Relaxed structures from a DFT study of interstitial Mo in ZrO2 (P21/c)

They can include metastable forms and reference structures, such as a clean host or a free molecule. Learned potentials proposed many of the starting structures, and made any amorphous part.

A periodic cell (MoO48Zr24, charge +1, net moment 1 μB), relaxed in HSE06:
73
Lattice="6.0144 -5.2253 -5.2696 6.0144 5.2253 -5.2696 3.4302 0 10.5104" pbc="T T T"
O 8.606 0.981 -7.187
Zr 10.342 -0.188 -6.977
Zr 7.366 -2.811 -6.363
Zr 7.367 2.383 -6.396
O 8.964 -1.488 -5.911
O 10.955 1.353 -5.502
O 6.267 3.94 -5.158
O 6.203 -1.291 -5.124
O 11.299 -1.193 -5.13
O 8.175 -3.613 -4.568
Mo 9.617 0.085 -4.51
O 8.158 1.651 -4.429
Zr 9.851 -2.541 -4.148
Zr 6.851 0.156 -3.693
Zr 12.203 0.225 -3.726
O 8.456 -1.15 -3.276
O 10.466 1.293 -2.898
O 5.414 -3.895 -2.837
O 5.344 1.324 -2.757
O 5.867 3.843 -2.556
O 5.767 -1.35 -2.488
O 10.941 -1.37 -2.489
O 7.729 -4.291 -1.882
O 12.855 0.897 -1.855
O 2.586 0.992 -1.887
O 7.695 0.884 -1.847
Zr 9.397 -0.277 -1.49
Zr 4.229 -0.205 -1.528
Zr 14.594 -0.233 -1.534
Zr 6.535 -2.824 -1.128
Zr 6.528 2.37 -1.125
O 8.187 3.535 -0.779
O 3.015 -1.66 -0.745
O 8.189 -1.684 -0.717
O 10.088 1.261 -0.164
O 4.945 1.296 -0.132
O 10.543 -1.285 0.126
O 5.397 -1.22 0.121
O 12.422 1.684 0.739
O 7.294 -3.51 0.762
O 7.276 1.716 0.771
Zr 8.998 -2.402 1.118
Zr 3.859 -2.282 1.095
Zr 8.999 2.821 1.086
Zr 0.941 0.203 1.49
Zr 6.124 0.217 1.531
Zr 11.211 0.216 1.502
O 12.899 -0.968 1.8
O 2.63 -0.904 1.874
O 7.788 -0.919 1.861
O 7.818 4.288 1.858
O 9.662 -3.895 2.496
O 4.542 1.284 2.535
O 9.659 1.331 2.482
O 10.14 3.872 2.745
O 4.967 -1.369 2.754
O 10.121 -1.335 2.753
O 6.873 0.909 3.403
Zr 8.548 -0.226 3.732
Zr 3.398 -0.222 3.751
Zr 5.654 -2.837 4.151
Zr 5.656 2.379 4.154
O 7.322 -1.71 4.467
O 7.36 3.51 4.457
O 9.242 -3.951 5.093
O 4.075 1.27 5.142
O 9.254 1.263 5.117
O 4.531 -1.281 5.376
O 6.433 1.674 6.005
Zr 8.084 -2.4 6.345
Zr 8.128 2.801 6.318
Zr 5.212 0.228 6.776
O 6.89 -0.921 7.111

A periodic cell (MoO48Zr24), relaxed in HSE06:
73
Lattice="6.0144 -5.2253 -5.2696 6.0144 5.2253 -5.2696 3.4302 0 10.5104" pbc="T T T"
O 8.593 1.01 -7.239
Zr 10.309 -0.16 -6.969
Zr 7.375 -2.808 -6.355
Zr 7.366 2.383 -6.395
O 8.949 -1.477 -5.92
O 10.942 1.369 -5.507
O 6.276 3.948 -5.154
O 6.201 -1.296 -5.132
O 11.286 -1.195 -5.145
O 8.185 -3.609 -4.566
Mo 9.601 0.104 -4.497
O 8.134 1.696 -4.448
Zr 9.873 -2.511 -4.129
Zr 6.89 0.147 -3.694
Zr 12.143 0.19 -3.698
O 8.44 -1.196 -3.267
O 10.474 1.349 -2.864
O 5.418 -3.883 -2.841
O 5.351 1.329 -2.752
O 5.86 3.854 -2.55
O 5.761 -1.349 -2.486
O 11.053 -1.432 -2.433
O 7.731 -4.293 -1.877
O 2.584 0.986 -1.882
O 7.701 0.88 -1.847
O 12.851 0.88 -1.833
Zr 9.434 -0.288 -1.58
Zr 4.239 -0.2 -1.531
Zr 14.589 -0.237 -1.536
Zr 6.538 -2.821 -1.12
Zr 6.52 2.37 -1.134
O 3.021 -1.653 -0.754
O 8.189 3.526 -0.788
O 8.196 -1.688 -0.723
O 10.085 1.253 -0.169
O 4.944 1.298 -0.132
O 10.546 -1.297 0.116
O 5.398 -1.215 0.12
O 12.421 1.691 0.728
O 7.27 -3.519 0.778
O 7.264 1.726 0.773
Zr 8.979 -2.401 1.104
Zr 3.857 -2.292 1.092
Zr 8.992 2.819 1.084
Zr 0.944 0.214 1.493
Zr 6.114 0.22 1.531
Zr 11.198 0.214 1.476
O 12.893 -0.96 1.787
O 2.63 -0.9 1.875
O 7.781 -0.917 1.856
O 7.819 4.284 1.858
O 9.66 -3.892 2.501
O 4.537 1.278 2.545
O 9.643 1.329 2.474
O 10.119 -1.335 2.743
O 10.144 3.874 2.744
O 4.973 -1.348 2.753
O 6.878 0.893 3.407
Zr 3.398 -0.223 3.747
Zr 8.556 -0.232 3.732
Zr 5.642 -2.841 4.143
Zr 5.669 2.352 4.179
O 7.322 -1.715 4.458
O 7.387 3.486 4.465
O 9.243 -3.95 5.093
O 9.252 1.259 5.111
O 4.074 1.255 5.156
O 4.531 -1.286 5.375
O 6.444 1.668 6.035
Zr 8.084 -2.397 6.343
Zr 8.142 2.809 6.335
Zr 5.205 0.225 6.787
O 6.888 -0.92 7.107

A periodic cell (MoO48Zr24, charge +4, net moment 2 μB), relaxed in HSE06:
73
Lattice="6.0144 -5.2253 -5.2696 6.0144 5.2253 -5.2696 3.4302 0 10.5104" pbc="T T T"
O 8.545 0.983 -7.091
Zr 10.201 -0.176 -6.772
Zr 7.339 -2.765 -6.373
Zr 7.328 2.434 -6.359
O 9.018 -1.648 -5.994
O 10.957 1.345 -5.375
O 6.268 -1.266 -5.181
O 11.411 -1.199 -5.142
O 6.215 3.973 -5.115
O 8.162 1.731 -4.489
O 8.12 -3.542 -4.413
Zr 9.901 -2.23 -4.151
Zr 9.908 2.654 -4.122
Zr 7.013 0.223 -3.812
Zr 12.172 0.212 -3.721
Zr 6.7 -5.041 -3.65
O 8.682 -0.857 -3.409
O 5.435 1.331 -2.839
O 5.286 -3.883 -2.725
O 10.552 1.241 -2.734
O 5.927 -1.422 -2.6
O 10.977 -1.467 -2.486
O 5.775 3.885 -2.488
Zr 4.479 -0.216 -1.89
O 7.653 -4.375 -1.837
O 7.679 0.881 -1.839
O 12.888 0.884 -1.839
Zr 9.399 -0.217 -1.492
Zr 14.584 -0.208 -1.535
O 2.624 0.822 -1.52
Zr 6.572 -2.883 -1.113
Zr 6.546 2.419 -1.123
O 8.196 -1.707 -0.765
O 8.226 3.503 -0.825
O 2.984 -1.497 -0.664
O 4.827 1.386 -0.265
O 10.069 1.279 -0.117
O 10.542 -1.26 0.138
O 5.18 -1.069 0.145
Mo 3.32 0.205 0.387
O 7.27 -3.486 0.803
O 12.41 1.72 0.769
O 7.212 1.759 0.778
Zr 9.002 -2.39 1.108
Zr 8.986 2.813 1.101
Zr 6.186 0.218 1.548
Zr 11.209 0.247 1.535
O 2.542 -0.919 1.797
O 7.801 -0.892 1.846
O 7.825 4.328 1.849
O 12.92 -0.87 1.859
O 4.246 1.07 2.118
O 9.747 -3.881 2.515
O 9.618 1.357 2.508
O 10.143 3.898 2.744
O 4.893 -1.429 2.756
O 10.102 -1.326 2.751
O 6.702 0.886 3.437
Zr 8.542 -0.199 3.744
Zr 3.409 -0.243 3.761
Zr 5.648 -2.859 4.159
Zr 5.693 2.459 4.278
O 7.354 -1.722 4.434
O 7.365 3.511 4.506
O 4.078 1.27 5.087
O 9.236 1.293 5.108
O 9.228 -3.935 5.152
O 4.521 -1.26 5.391
O 6.375 1.729 6.176
Zr 8.112 -2.441 6.271
Zr 8.091 2.848 6.376
Zr 5.159 0.167 6.763
O 6.921 -0.903 7.034

A periodic cell (MoO48Zr24, charge +2), relaxed in HSE06:
73
Lattice="6.0144 -5.2253 -5.2696 6.0144 5.2253 -5.2696 3.4302 0 10.5104" pbc="T T T"
O 8.602 1.035 -7.174
Zr 10.21 -0.202 -6.793
Zr 7.369 -2.848 -6.407
Zr 7.34 2.424 -6.363
O 9 -1.649 -5.98
O 10.95 1.291 -5.393
O 6.245 -1.29 -5.148
O 11.391 -1.232 -5.139
O 6.177 3.945 -5.126
O 8.157 1.582 -4.591
O 8.292 -3.773 -4.516
Zr 9.876 -2.268 -4.159
Zr 9.816 2.63 -4.175
Zr 6.922 0.202 -3.761
Zr 6.778 -5.052 -3.697
Zr 12.145 0.224 -3.731
O 8.598 -0.947 -3.37
O 5.312 -3.889 -2.758
O 5.384 1.336 -2.806
O 10.57 1.329 -2.717
O 5.828 -1.357 -2.554
O 10.965 -1.323 -2.51
O 5.743 3.896 -2.485
O 2.607 1.004 -1.952
O 7.682 -4.251 -1.901
O 7.736 0.978 -1.907
O 12.906 0.955 -1.884
Zr 4.292 -0.184 -1.681
Zr 9.395 -0.213 -1.509
Zr 14.549 -0.219 -1.537
Zr 6.504 -2.811 -1.108
Zr 6.525 2.417 -1.126
O 8.155 -1.642 -0.746
O 8.137 3.605 -0.691
O 2.937 -1.437 -0.56
O 4.937 1.317 -0.165
O 10.082 1.289 -0.128
O 10.529 -1.27 0.11
O 5.302 -1.189 0.101
O 7.282 -3.522 0.749
O 7.338 1.728 0.719
O 12.443 1.658 0.684
Mo 3.726 -0.018 0.956
Zr 8.996 -2.404 1.09
Zr 9.011 2.848 1.107
Zr 11.209 0.232 1.508
Zr 6.266 0.271 1.54
O 7.812 -0.955 1.892
O 12.873 -0.928 1.865
O 7.775 4.3 1.883
O 2.36 -1.122 2.011
O 4.485 1.359 2.41
O 9.662 -3.893 2.491
O 9.657 1.341 2.502
O 4.767 -1.201 2.56
O 10.119 3.901 2.744
O 10.141 -1.35 2.756
O 6.879 0.945 3.394
Zr 8.584 -0.225 3.75
Zr 3.303 -0.219 3.789
Zr 5.641 2.401 4.145
Zr 5.65 -2.839 4.164
O 7.305 -1.662 4.476
O 7.291 3.551 4.486
O 9.27 -3.939 5.138
O 4.055 1.283 5.12
O 9.231 1.286 5.107
O 4.529 -1.274 5.336
O 6.409 1.667 5.982
Zr 8.099 -2.405 6.322
Zr 8.056 2.829 6.347
Zr 5.19 0.226 6.761
O 6.846 -0.994 7.118

A periodic cell (MoO48Zr24, charge +6), relaxed in DD-RSH-CAM:
73
Lattice="6.0144 -5.2253 -5.2696 6.0144 5.2253 -5.2696 3.4302 0 10.5104" pbc="T T T"
O 8.548 1.006 -7.081
Zr 10.164 -0.187 -6.735
Zr 7.297 2.432 -6.374
O 9.006 -1.666 -5.929
O 10.99 1.311 -5.348
O 6.265 -1.242 -5.186
O 11.416 -1.256 -5.116
O 6.233 4 -5.09
O 8.213 1.806 -4.522
O 8.121 -3.635 -4.433
Zr 9.948 -2.191 -4.095
Zr 9.998 2.635 -4.104
Zr 7.083 0.268 -3.837
Zr 12.219 0.204 -3.707
Zr 6.592 -5.05 -3.571
O 8.702 -0.858 -3.392
O 5.467 1.326 -2.83
O 5.254 -3.869 -2.684
O 10.602 1.242 -2.725
O 5.984 -1.441 -2.638
O 10.984 -1.459 -2.451
O 5.762 3.885 -2.458
Zr 4.599 -0.261 -1.961
O 7.669 -4.364 -1.885
O 7.721 0.906 -1.886
O 12.939 0.925 -1.867
Zr 9.419 -0.215 -1.468
Zr 14.6 -0.196 -1.522
O 2.604 0.843 -1.433
Zr 6.601 -2.882 -1.075
Zr 6.618 2.429 -1.13
O 8.231 3.523 -0.855
O 8.209 -1.689 -0.74
O 3.051 -1.322 -0.618
O 4.756 1.21 -0.262
O 10.085 1.283 -0.115
O 5.299 -1.188 0.133
O 10.553 -1.259 0.162
Mo 3.229 0.279 0.326
O 7.197 1.719 0.724
O 12.432 1.69 0.745
O 7.337 -3.546 0.767
Zr 9.017 -2.386 1.107
Zr 8.984 2.803 1.104
Zr 6.201 0.16 1.548
Zr 11.22 0.254 1.538
O 2.603 -0.804 1.704
O 7.798 -0.93 1.892
O 12.912 -0.885 1.915
O 7.828 4.282 1.891
O 4.25 1.06 2.053
O 9.793 -3.873 2.51
O 9.628 1.373 2.51
O 4.876 -1.415 2.767
O 10.088 -1.3 2.757
O 10.158 3.914 2.766
O 6.706 0.913 3.402
Zr 3.428 -0.206 3.761
Zr 8.526 -0.179 3.754
Zr 10.726 -2.689 4.114
Zr 5.657 -2.862 4.167
Zr 5.733 2.476 4.303
O 7.324 -1.672 4.484
O 7.38 3.547 4.561
O 4.119 1.273 5.065
O 9.275 1.317 5.107
O 9.247 -3.904 5.175
O 4.492 -1.259 5.405
Zr 8.102 -2.443 6.248
O 6.416 1.696 6.177
Zr 8.089 2.854 6.396
Zr 5.155 0.156 6.745
O 6.903 -0.937 7.112

A periodic cell (MoO48Zr24, charge +5, net moment 1 μB), relaxed in DD-RSH-CAM:
73
Lattice="6.0144 -5.2253 -5.2696 6.0144 5.2253 -5.2696 3.4302 0 10.5104" pbc="T T T"
O 8.548 1.003 -7.102
Zr 10.173 -0.18 -6.754
Zr 7.315 -2.734 -6.393
Zr 7.314 2.429 -6.357
O 8.997 -1.64 -5.951
O 10.976 1.351 -5.375
O 6.254 -1.263 -5.18
O 11.396 -1.216 -5.121
O 6.211 3.985 -5.095
O 8.128 -3.627 -4.491
O 8.19 1.725 -4.514
Zr 9.916 -2.211 -4.126
Zr 9.932 2.644 -4.113
Zr 7.032 0.233 -3.818
Zr 12.195 0.212 -3.721
Zr 6.632 -5.046 -3.61
O 8.659 -0.892 -3.378
O 5.444 1.324 -2.832
O 5.27 -3.884 -2.712
O 10.576 1.229 -2.743
O 5.925 -1.433 -2.607
O 10.959 -1.472 -2.463
O 5.768 3.886 -2.471
O 7.669 -4.355 -1.892
Zr 4.498 -0.232 -1.914
O 7.706 0.911 -1.878
O 12.916 0.916 -1.873
Zr 9.4 -0.219 -1.483
Zr 14.579 -0.206 -1.529
O 2.63 0.836 -1.511
Zr 6.587 -2.887 -1.112
Zr 6.581 2.419 -1.127
O 8.211 3.531 -0.836
O 8.178 -1.678 -0.734
O 2.985 -1.432 -0.627
O 4.802 1.337 -0.246
O 10.079 1.28 -0.124
O 10.53 -1.263 0.153
O 5.183 -1.076 0.153
Mo 3.303 0.236 0.324
O 7.217 1.726 0.735
O 12.423 1.688 0.742
O 7.31 -3.534 0.76
Zr 8.997 -2.386 1.109
Zr 8.981 2.809 1.099
Zr 11.21 0.252 1.535
Zr 6.193 0.199 1.553
O 2.596 -0.875 1.724
O 7.78 -0.926 1.885
O 12.903 -0.89 1.903
O 7.81 4.287 1.883
O 4.246 1.052 2.067
O 9.772 -3.879 2.507
O 9.626 1.365 2.503
O 4.872 -1.433 2.774
O 10.08 -1.311 2.756
O 10.137 3.906 2.762
O 6.706 0.914 3.411
Zr 3.417 -0.228 3.75
Zr 8.531 -0.195 3.751
Zr 5.649 -2.866 4.159
Zr 5.709 2.47 4.295
O 7.327 -1.69 4.469
O 7.357 3.544 4.552
O 4.1 1.271 5.062
O 9.255 1.302 5.105
O 9.236 -3.92 5.159
O 4.491 -1.262 5.403
O 6.395 1.707 6.167
Zr 8.098 -2.442 6.261
Zr 8.081 2.851 6.391
Zr 5.152 0.16 6.748
O 6.897 -0.928 7.066

A periodic cell (MoO48Zr24, charge +4), relaxed in DD-RSH-CAM:
73
Lattice="6.0144 -5.2253 -5.2696 6.0144 5.2253 -5.2696 3.4302 0 10.5104" pbc="T T T"
O 8.604 0.94 -7.103
Zr 10.267 -0.238 -6.79
Zr 7.35 -2.789 -6.325
Zr 7.414 2.461 -6.348
O 9.057 -1.734 -6.048
O 10.993 1.246 -5.383
O 11.361 -1.32 -5.164
O 6.223 -1.25 -5.148
O 6.286 3.969 -5.119
O 8.117 -3.548 -4.473
O 8.162 1.732 -4.48
Zr 9.805 -2.464 -4.18
Zr 9.871 2.787 -4.202
Zr 4.754 -2.448 -4.127
Zr 11.936 0.03 -3.736
Zr 6.951 0.236 -3.739
O 8.614 -0.943 -3.426
O 5.36 1.34 -2.761
O 5.42 -3.876 -2.742
O 10.433 1.256 -2.715
O 10.952 -1.415 -2.561
O 5.786 -1.352 -2.516
O 5.845 3.882 -2.497
O 2.408 0.892 -1.903
O 7.657 0.851 -1.837
O 12.775 0.881 -1.777
O 7.687 -4.344 -1.748
Zr 9.348 -0.256 -1.587
Zr 4.248 -0.179 -1.546
Zr 14.582 -0.228 -1.495
Zr 6.452 -2.783 -1.133
Zr 6.502 2.386 -1.12
Zr 11.338 2.302 -0.947
O 8.253 -1.798 -0.77
O 3.087 -1.679 -0.787
O 8.223 3.48 -0.786
O 4.917 1.253 -0.139
O 10.706 -1.204 0.018
O 9.945 1.203 -0.037
O 5.409 -1.262 0.063
O 7.214 1.752 0.819
O 12.397 1.797 0.753
Zr 9.314 -2.304 0.926
O 7.105 -3.401 0.97
Zr 8.88 2.875 1.137
Zr 6.066 0.223 1.478
Zr 0.944 0.176 1.559
Zr 11.301 0.255 1.569
O 7.876 -0.886 1.76
O 12.992 -0.853 1.818
O 7.723 4.392 1.84
O 2.776 -0.894 1.909
O 4.555 1.246 2.523
O 9.696 1.413 2.543
O 9.248 -3.635 2.615
Mo 7.321 -2.616 2.626
O 5.362 -1.582 2.643
O 10.217 -1.259 2.695
O 10.08 3.978 2.726
O 6.911 0.832 3.41
Zr 8.712 -0.033 3.717
Zr 3.319 -0.167 3.76
Zr 5.755 2.347 4.113
O 7.516 -1.819 4.281
O 7.421 3.47 4.432
O 9.288 1.316 5.146
O 9.225 -3.966 5.189
O 4.122 1.284 5.174
O 4.498 -1.288 5.348
O 6.414 1.742 6.036
Zr 8.133 2.837 6.371
Zr 5.309 0.159 6.757
O 6.952 -0.884 6.998

A periodic cell (MoO48Zr24, charge +3, net moment 1 μB), relaxed in DD-RSH-CAM:
73
Lattice="6.0144 -5.2253 -5.2696 6.0144 5.2253 -5.2696 3.4302 0 10.5104" pbc="T T T"
O 8.561 0.989 -7.126
Zr 10.213 -0.173 -6.775
Zr 7.345 -2.776 -6.364
Zr 7.345 2.421 -6.355
O 9.011 -1.626 -5.987
O 10.974 1.358 -5.392
O 6.246 -1.264 -5.173
O 11.391 -1.185 -5.128
O 6.206 3.969 -5.105
O 8.177 1.668 -4.525
O 8.093 -3.502 -4.426
Zr 9.87 -2.237 -4.157
Zr 9.878 2.687 -4.131
Zr 6.989 0.218 -3.798
Zr 6.747 -5.028 -3.661
Zr 12.169 0.225 -3.735
O 8.656 -0.872 -3.383
O 10.567 1.243 -2.754
O 5.44 1.335 -2.833
O 5.306 -3.893 -2.739
O 5.916 -1.427 -2.585
O 10.945 -1.475 -2.475
O 5.775 3.894 -2.479
O 7.673 -4.353 -1.859
O 7.708 0.922 -1.868
O 12.903 0.91 -1.869
Zr 4.44 -0.215 -1.808
Zr 9.395 -0.216 -1.501
Zr 14.58 -0.212 -1.531
O 2.622 0.84 -1.549
Zr 6.568 -2.872 -1.128
Zr 6.542 2.415 -1.126
O 8.204 3.534 -0.787
O 8.181 -1.679 -0.741
O 2.985 -1.55 -0.671
O 4.87 1.409 -0.252
O 10.09 1.28 -0.133
O 10.529 -1.262 0.148
O 5.194 -1.077 0.151
Mo 3.339 0.199 0.374
O 7.248 1.723 0.749
O 12.429 1.693 0.744
O 7.3 -3.519 0.771
Zr 8.996 -2.387 1.11
Zr 8.982 2.82 1.102
Zr 6.176 0.226 1.537
Zr 11.219 0.248 1.532
O 2.527 -0.979 1.825
O 7.776 -0.917 1.871
O 12.905 -0.896 1.884
O 7.796 4.296 1.88
O 4.25 1.064 2.109
O 9.759 -3.884 2.502
O 9.636 1.352 2.492
O 4.885 -1.427 2.775
O 10.081 -1.324 2.76
O 10.125 3.899 2.757
O 6.718 0.918 3.409
Zr 8.538 -0.206 3.743
Zr 3.401 -0.247 3.753
Zr 5.654 -2.862 4.154
Zr 5.696 2.46 4.279
O 7.336 -1.699 4.46
O 7.345 3.545 4.54
O 9.23 -3.933 5.133
O 4.099 1.271 5.07
O 9.241 1.292 5.097
O 4.507 -1.259 5.408
O 6.393 1.717 6.152
Zr 8.113 -2.428 6.288
Zr 8.099 2.853 6.389
Zr 5.182 0.165 6.771
O 6.912 -0.918 7.051

A periodic cell (MoO48Zr24, charge +2, net moment 2 μB), relaxed in DD-RSH-CAM:
73
Lattice="6.0144 -5.2253 -5.2696 6.0144 5.2253 -5.2696 3.4302 0 10.5104" pbc="T T T"
O 8.51 0.857 -7.109
Zr 10.192 -0.239 -6.763
Zr 7.284 -2.726 -6.381
Zr 7.355 2.38 -6.42
O 9.028 -1.735 -6.04
O 10.959 1.226 -5.355
O 6.242 -1.228 -5.197
O 6.51 4.081 -5.196
O 11.375 -1.324 -5.146
O 8.173 1.734 -4.511
O 8.039 -3.442 -4.393
Zr 9.917 2.725 -4.171
Zr 9.845 -2.383 -4.131
Zr 7.01 0.237 -3.79
Zr 12.112 0.184 -3.737
Zr 6.737 -4.989 -3.522
O 8.691 -0.858 -3.444
O 5.422 1.343 -2.783
O 10.551 1.323 -2.758
O 5.262 -3.837 -2.678
O 5.924 -1.388 -2.604
O 10.986 -1.354 -2.506
O 5.765 3.881 -2.498
O 2.552 0.903 -1.854
O 7.688 0.88 -1.854
O 12.862 0.872 -1.859
O 7.665 -4.368 -1.782
Zr 4.448 -0.237 -1.759
Zr 14.593 -0.182 -1.576
Zr 9.407 -0.222 -1.528
Zr 6.507 -2.825 -1.062
Zr 6.531 2.403 -1.102
O 3.147 -1.785 -0.889
O 8.233 -1.738 -0.804
O 8.196 3.483 -0.836
O 4.669 1.14 -0.082
O 10.081 1.269 -0.15
Mo 2.588 0 -0.008
O 5.436 -1.317 0.088
O 10.55 -1.271 0.108
O 7.162 1.718 0.747
O 7.268 -3.51 0.804
O 12.398 1.735 0.762
Zr 8.963 -2.381 1.084
Zr 8.96 2.813 1.07
Zr 6.038 0.18 1.535
Zr 11.225 0.22 1.487
O 2.621 -0.904 1.84
O 7.769 -0.874 1.817
O 12.944 -0.882 1.813
O 7.799 4.312 1.823
O 9.678 -3.875 2.493
O 4.484 1.336 2.535
O 9.645 1.353 2.464
O 4.939 -1.352 2.735
O 10.08 -1.325 2.717
O 10.133 3.887 2.695
O 6.818 0.911 3.404
Zr 3.414 -0.21 3.748
Zr 8.519 -0.186 3.695
Zr 5.653 -2.847 4.143
Zr 5.658 2.411 4.158
O 7.348 -1.717 4.424
O 7.453 3.506 4.48
O 9.182 -3.91 5.14
O 4.113 1.268 5.137
O 9.256 1.321 5.104
O 4.49 -1.27 5.361
O 6.423 1.739 6.062
Zr 8.111 -2.403 6.29
Zr 8.09 2.823 6.329
Zr 5.189 0.21 6.75
O 6.953 -0.86 7.011

A periodic cell (MoO48Zr24, charge +1, net moment 1 μB), relaxed in DD-RSH-CAM:
73
Lattice="6.0144 -5.2253 -5.2696 6.0144 5.2253 -5.2696 3.4302 0 10.5104" pbc="T T T"
O 8.614 0.996 -7.207
Zr 10.337 -0.19 -6.98
Zr 7.373 -2.812 -6.367
Zr 7.373 2.382 -6.397
O 8.964 -1.485 -5.9
O 10.97 1.349 -5.512
O 6.189 -1.289 -5.113
O 11.293 -1.197 -5.111
O 6.249 3.941 -5.146
O 8.186 -3.627 -4.586
Mo 9.628 0.084 -4.503
O 8.164 1.64 -4.448
Zr 9.847 -2.539 -4.15
Zr 6.851 0.162 -3.697
Zr 12.212 0.226 -3.729
O 8.452 -1.148 -3.265
O 10.489 1.298 -2.91
O 5.422 -3.896 -2.846
O 5.357 1.32 -2.766
O 10.918 -1.37 -2.471
O 5.759 -1.349 -2.479
O 5.853 3.84 -2.547
O 7.744 -4.268 -1.908
O 7.708 0.902 -1.871
O 12.878 0.926 -1.881
O 2.597 1.005 -1.906
Zr 9.389 -0.278 -1.483
Zr 4.224 -0.207 -1.525
Zr 14.591 -0.237 -1.529
Zr 6.54 -2.829 -1.132
Zr 6.533 2.368 -1.129
O 8.172 3.556 -0.755
O 8.169 -1.663 -0.699
O 3.004 -1.643 -0.725
O 10.109 1.263 -0.177
O 4.958 1.3 -0.143
O 10.521 -1.286 0.141
O 5.378 -1.222 0.134
O 7.317 -3.54 0.727
O 7.298 1.684 0.741
O 12.44 1.665 0.717
Zr 8.992 -2.401 1.119
Zr 3.849 -2.28 1.101
Zr 8.993 2.821 1.089
Zr 0.942 0.207 1.489
Zr 6.129 0.218 1.527
Zr 11.218 0.219 1.499
O 12.882 -0.987 1.82
O 2.612 -0.921 1.896
O 7.766 -0.95 1.889
O 7.801 4.261 1.887
O 9.68 -3.897 2.482
O 4.558 1.281 2.521
O 9.675 1.328 2.469
O 4.945 -1.367 2.768
O 10.102 -1.334 2.766
O 10.124 3.872 2.759
O 6.89 0.935 3.374
Zr 8.542 -0.226 3.735
Zr 3.393 -0.223 3.753
Zr 5.662 -2.836 4.15
Zr 5.66 2.378 4.151
O 7.303 -1.681 4.499
O 7.341 3.534 4.484
O 9.261 -3.948 5.08
O 4.093 1.272 5.129
O 9.266 1.267 5.103
O 4.513 -1.282 5.39
O 6.449 1.65 5.981
Zr 8.079 -2.397 6.348
Zr 8.12 2.805 6.323
Zr 5.218 0.229 6.774
O 6.877 -0.943 7.139

A periodic cell (MoO48Zr24), relaxed in DD-RSH-CAM:
73
Lattice="6.0144 -5.2253 -5.2696 6.0144 5.2253 -5.2696 3.4302 0 10.5104" pbc="T T T"
O 8.597 1.026 -7.26
Zr 10.298 -0.156 -6.968
Zr 7.381 -2.81 -6.361
Zr 7.372 2.383 -6.396
O 8.955 -1.485 -5.915
O 10.954 1.37 -5.521
O 6.19 -1.294 -5.12
O 11.289 -1.2 -5.121
O 6.256 3.95 -5.14
O 8.191 -3.615 -4.578
Mo 9.614 0.099 -4.509
O 8.143 1.687 -4.469
Zr 9.867 -2.504 -4.13
Zr 6.897 0.154 -3.699
Zr 12.153 0.189 -3.698
O 8.444 -1.189 -3.258
O 5.425 -3.885 -2.852
O 10.493 1.343 -2.882
O 5.366 1.326 -2.76
O 5.757 -1.35 -2.476
O 5.842 3.852 -2.541
O 11.023 -1.424 -2.41
O 7.742 -4.273 -1.9
O 7.717 0.896 -1.87
O 12.874 0.91 -1.859
O 2.594 0.997 -1.899
Zr 9.422 -0.293 -1.56
Zr 4.236 -0.205 -1.528
Zr 14.587 -0.24 -1.529
Zr 6.539 -2.83 -1.122
Zr 6.526 2.367 -1.139
O 8.175 3.547 -0.765
O 8.177 -1.674 -0.708
O 3.009 -1.636 -0.737
O 10.111 1.253 -0.186
O 4.956 1.302 -0.143
O 10.519 -1.298 0.138
O 5.382 -1.213 0.133
O 7.29 -3.548 0.744
O 7.287 1.691 0.741
O 12.44 1.669 0.704
Zr 8.972 -2.402 1.109
Zr 3.848 -2.287 1.094
Zr 8.984 2.82 1.085
Zr 0.945 0.218 1.491
Zr 6.12 0.221 1.528
Zr 11.203 0.219 1.473
O 12.876 -0.978 1.808
O 2.613 -0.915 1.895
O 7.759 -0.949 1.884
O 7.802 4.251 1.891
O 9.677 -3.896 2.486
O 4.553 1.276 2.529
O 9.656 1.328 2.456
O 4.95 -1.349 2.768
O 10.099 -1.333 2.76
O 10.127 3.876 2.759
O 6.893 0.922 3.377
Zr 3.394 -0.224 3.748
Zr 8.55 -0.229 3.734
Zr 5.654 -2.839 4.143
Zr 5.673 2.353 4.177
O 7.306 -1.682 4.491
O 7.365 3.515 4.495
O 9.262 -3.948 5.081
O 4.093 1.256 5.142
O 9.264 1.263 5.094
O 4.512 -1.288 5.39
O 6.458 1.644 6.013
Zr 8.081 -2.393 6.346
Zr 8.133 2.813 6.34
Zr 5.212 0.225 6.785
O 6.876 -0.943 7.136
